Computed properties of Sc4Ag2PdAl (R-3m)

This crystal was built from Sc4Ag2CuAl (R-3m) by replacing Cu by Pd.

r2SCAN: meta-GGA DFT, gave the structure
HSEsol+SOC: hybrid DFT, relaxed for itself
PBEsol: plane-wave DFT, relaxed for itself

Computing times, on virtual CPUs of a shared AMD EPYC server
Method | k-points | One run
r2SCAN | 10×10×10 | 2 min on 1 CPU
PBEsol | 10×10×10 | 62 s on 1 CPU
r2SCAN (second run) | 10×10×10 | 62 s on 1 CPU
HSEsol+SOC | 8×8×8 | 3.6 min on 16 CPUs
One run is the wall time to compute the 8-atom cell from scratch, at fixed geometry with those k-points, plus any analysis of its bands, orbitals and charges, which differs between methods.

HSEsol+SOC tends to make a metal's bands too wide and its moments too large, so a GGA is often nearer to measurement. HSEsol is HSE06's screened hybrid on PBEsol in place of PBE. The density of states is a broadened average over interpolated bands, and can be 20% or more from the value at the Fermi level itself.

data_Sc4Ag2PdAl
_symmetry_space_group_name_H-M 'R-3m'
_symmetry_Int_Tables_number 166
_cell_length_a 4.785
_cell_length_b 4.785
_cell_length_c 23.38
_cell_angle_alpha 90
_cell_angle_beta 90
_cell_angle_gamma 120
loop_
_atom_site_label
_atom_site_fract_x
_atom_site_fract_y
_atom_site_fract_z
Al1 0 0 0.5
Sc1 0 0 0.1199
Sc2 0 0 0.3715
Pd1 0 0 0
Ag1 0 0 0.2427

At 0 K, PBEsol finds no imaginary vibration at the zone centre, though the machine-learned potential SevenNet-0 finds it unstable, with imaginary vibration in a supercell of 64 atoms (down to 26i cm⁻¹).

Property | Method and value
Formation energy (eV/atom) | r2SCAN gives −0.505, PBEsol gives −0.497
Volume per atom (Å³) | r2SCAN gives 19.31, HSEsol+SOC gives 18.92, PBEsol gives 18.80
Bulk modulus (GPa) | r2SCAN gives 94, PBEsol gives 96
Density of states at E_F (states/eV per atom) | r2SCAN gives 0.71, HSEsol+SOC gives 0.58, PBEsol gives 0.79
Shear modulus (GPa) | r2SCAN gives 36, PBEsol gives 36

It has no band gap in r2SCAN, and the states at the Fermi level are mainly Sc d. It has none in HSEsol+SOC either. The machine-learned potential SevenNet-0 disagrees on the shear modulus, giving 11 GPa.